Computed properties of CsK3Ag4O4 (Imm2)

This crystal was built from CsAgO (I4/mmm) by replacing 75% of the Cs by K in an ordered pattern.

Structure relaxed by PBEsol in the program GPAW. Also run on that structure: the hybrid HSE06 (VASP) and mBJ (VASP). Relaxed separately: the machine-learned potential MACE-MPA-0.

Computing times, on virtual CPUs of a shared server
Method | k-points | One run
PBEsol (GPAW) | 5×5×5 | 6.5 min on 8 CPUs
mBJ (VASP) | 5×5×5 | not given
HSE06 (VASP) | 3×3×3 | not given
MACE-MPA-0 | n/a | under 1 s on 1 CPU
One run is the wall time to compute the 12-atom cell from scratch, at fixed geometry with those k-points, plus any analysis of its bands, orbitals and charges, which differs between methods.

{"space_group": "Imm2 (No. 44)", "abc_angstrom": [5.722, 9.909, 9.707], "angles": [90, 90, 90], "sites": [["O", "2a", 0, 0, 0.7013], ["O", "4d", 0, 0.2912, 0.9966], ["O", "2a", 0, 0, 0.2941], ["Ag", "4d", 0, 0.1449, 0.1448], ["Ag", "4d", 0, 0.1475, 0.8483], ["K", "2b", 0.5, 0, 0.3229], ["K", "4d", 0, 0.1787, 0.4978], ["Cs", "2b", 0, 0.5, 0.2066]]}

Cs has 4 O at 2.86 to 2.90 Å; K has 4 O at 2.65 to 2.88 Å.

Property | Method and value
Band gap (eV) | PBEsol gives 1.49, HSE06 gives 2.91, mBJ gives 2.61
Formation energy (eV/atom) | PBEsol gives −0.776, MACE-MPA-0 gives −0.880
Volume per atom (Å³) | PBEsol gives 22.93, MACE-MPA-0 gives 24.84
Bulk modulus (GPa) | MACE-MPA-0 gives 25
Harmonic-mean electron mass (m_e) | mBJ gives 0.682
Harmonic-mean hole mass (m_e) | mBJ gives 1.73

In PBEsol the gap is nearly direct; the valence edge is mainly O p and Ag d.

At 0 K, local-orbital LDA in the program CP2K finds no imaginary vibration at the zone centre. Its PBEsol energy of mixing from CsAgO and KAgO in the I4/mmm structure is +18 meV/atom.